TiSn2S4Te2 (Cm)

TiSn2S4Te2 was built from Hf3S4Te2 (C2/m; itself made from HfS2 by substitution) by replacing Hf by Ti, then replacing 66.7% of the Ti by Sn in an ordered pattern.

Method
We optimised the atoms and lattice with plane-wave rVV10 in the DFT code, keeping the symmetry. For comparison we relaxed it with the hybrid HSE06+D3(BJ) and r2SCAN+D3(BJ).

Computing times, on virtual CPUs of a shared AMD EPYC server
Method | k-points | One run
rVV10 | 8×8×4 | 98 s on 1 CPU
r2SCAN+D3(BJ) | 8×8×4 | 94 s on 1 CPU
HSE06+D3(BJ) | 8×8×4 | 94 s on 8 CPUs
PBEsol+DMFT (w2dynamics) | 10×10×4 | not given
One run is the wall time to compute the 9-atom cell from scratch, at fixed geometry with those k-points, plus any analysis of its bands, orbitals and charges, which differs between methods. DMFT's k-points and times are for primitive cells, which can have fewer atoms, and one run covers its bands and all the iterations of its loop.

The formation energy's elemental references include the S8 molecule. HSE06+D3(BJ): In tests on layered crystals, this functional made a layer's own lattice about 1% too small, and put the layers about 3% too close. HSE06+D3(BJ) tends to make a metal's bands too wide and its moments too large, so a GGA is often nearer to measurement. The density of states is a broadened average over interpolated bands, and can be 20% or more from the value at the Fermi level itself. The geometry comes from the rVV10 functional, which tends to make lattice constants too large, by up to about 3%.

Structure
Monoclinic, Cm (No. 8), with a = 14.399 Å, b = 3.760 Å, c = 8.969 Å, β = 101.5°
S 2a (0.4564, 0, 0.671), 2a (0.1907, 0, 0.631), 2a (0.7870, 0, 0.365), 2a (0.5537, 0, 0.316)
Te 2a (0.1716, 0, 0.028), 2a (0.8483, 0, 0.004)
Ti 2a (0.1600, 0, 0.361)
Sn 2a (0.8255, 0, 0.651), 2a (0.5068, 0, 0.971)

Properties
Property | rVV10 | HSE06+D3(BJ) | r2SCAN+D3(BJ)
Formation energy (eV/atom) | −0.575 | −0.660 | −0.667
Volume per atom (Å³) | 26.43 | 24.46 | 26.44
Bulk modulus (GPa) | 33 | n/a | 26
Density of states within 0.4 eV of E_F (states/eV per atom) | 0.33 | 0.16 | 0.21
Shear modulus (GPa) | 15 | n/a | 11

It has no band gap in rVV10. It has none in HSE06+D3(BJ) either. Dynamical mean-field theory (PBEsol+DMFT in w2dynamics; U = 3.7 eV and J = 0.57 eV on Ti d; a static U of 3 eV on S p and 2 eV on Te p) describes the paramagnet at 600 K. Such results depend on U and J, and some true Mott insulators stay metals. The paramagnet is a Fermi liquid. It has a mass enhancement of 1.0 and no large unscreened d moment.

Stability
At 0 K, rVV10 finds no imaginary vibration at the zone centre.